Relaxed structures: ZrTe2

In ZrTe2, one Zr atom in 9 was replaced by Hf or Ta. All runs used one cell of 27 atoms, in which the atoms and the lattice relaxed.

Hf substituting for Zr in ZrTe2 (P-3m1), 1 in 9, relaxed in r2SCAN+D3(BJ) (VASP):
{"group": "R-3m", "cell": {"a": 11.949, "c": 20.158}, "sites": [["Hf", "3a", 0, 0, 0], ["Te", "18h", 0.1101, 0.2203, 0.9128], ["Te", "18h", 0.111, 0.5555, 0.9121], ["Te", "18h", 0.1111, 0.2222, 0.5788], ["Zr", "6c", 0, 0, 0.3333], ["Zr", "18f", 0, 0.3335, 0]]}

Hf substituting for Zr in ZrTe2 (P-3m1), 1 in 9, relaxed in rev-vdW-DF2 (VASP):
{"group": "R-3m", "cell": {"a": 11.796, "c": 19.987}, "sites": [["Hf", "3a", 0, 0, 0], ["Te", "18h", 0.1103, 0.2207, 0.91], ["Te", "18h", 0.111, 0.5555, 0.9094], ["Te", "18h", 0.1111, 0.2222, 0.5761], ["Zr", "6c", 0, 0, 0.3333], ["Zr", "18f", 0, 0.3337, 0]]}

Ta substituting for Zr in ZrTe2 (P-3m1), 1 in 9, relaxed in r2SCAN+D3(BJ) (VASP):
{"group": "R-3m", "cell": {"a": 11.837, "c": 20.227}, "sites": [["Ta", "3a", 0, 0, 0], ["Te", "18h", 0.1076, 0.2153, 0.9132], ["Te", "18h", 0.1106, 0.5553, 0.2449], ["Te", "18h", 0.1108, 0.5554, 0.9116], ["Zr", "6c", 0, 0, 0.3336], ["Zr", "18f", 0, 0.3328, 0]]}

Ta substituting for Zr in ZrTe2 (P-3m1), 1 in 9, relaxed in rev-vdW-DF2 (VASP):
{"group": "R-3m", "cell": {"a": 11.698, "c": 20.04}, "sites": [["Ta", "3a", 0, 0, 0], ["Te", "18h", 0.108, 0.216, 0.9103], ["Te", "18h", 0.1105, 0.5552, 0.2421], ["Te", "18h", 0.1109, 0.5555, 0.9091], ["Zr", "6c", 0, 0, 0.3338], ["Zr", "18f", 0, 0.3325, 0]]}
